YSc2InN4 (C2/m)

The starting structure is that of ScN (Fm-3m), with 1/4 of the Sc replaced by Y and 1/4 of the Sc replaced by In in one ordered arrangement.

Method
We optimised the atoms and lattice with plane-wave PBEsol in VASP, keeping the symmetry. For comparison we relaxed it with the machine-learned potential PET-MAD-S 1.6+D3(BJ).

Computing times, on virtual CPUs of a shared server
Method | k-points | One run
PBEsol (VASP) | 8×8×5 | 8.7 min on 1 CPU
PET-MAD-S 1.6+D3(BJ) | n/a | under 1 s on 1 CPU
One run is the wall time to compute the 8-atom cell from scratch, at fixed geometry with those k-points, plus any analysis of its bands, orbitals and charges, which differs between methods.

Structure
{"space_group": "C2/m (No. 12)", "abc_angstrom": [10.851, 3.277, 5.621], "angles": [90, 99.49, 90], "sites": [["N", "4i", 0.8668, 0, 0.1202], ["N", "4i", 0.3665, 0, 0.6195], ["Sc", "4i", 0.2494, 0, 0.2472], ["Y", "2c", 0, 0, 0.5], ["In", "2b", 0, 0.5, 0]]}

Y has 6 N at 2.36 to 2.37 Å; Sc has 6 N at 2.24 to 2.27 Å; In has 6 N at 2.36 to 2.38 Å.

Properties
Property | PBEsol | PET-MAD-S 1.6+D3(BJ)
Band gap (eV) | 0.86 | n/a
Formation energy (eV/atom) | −1.435 | −1.649
Volume per atom (Å³) | 12.32 | 12.36
Bulk modulus (GPa) | 190 | 179
Harmonic-mean electron mass (m_e) | 0.423 | n/a
Harmonic-mean hole mass (m_e) | 0.53 | n/a
Shear modulus (GPa) | 122 | 123
Highest TO phonon at Γ (cm⁻¹) | 594 | 606

In PBEsol the gap is indirect; the valence edge is mainly N p; the conduction edge is mainly Sc d and Y d.

Stability
At 0 K, PBEsol finds no imaginary vibration at the zone centre.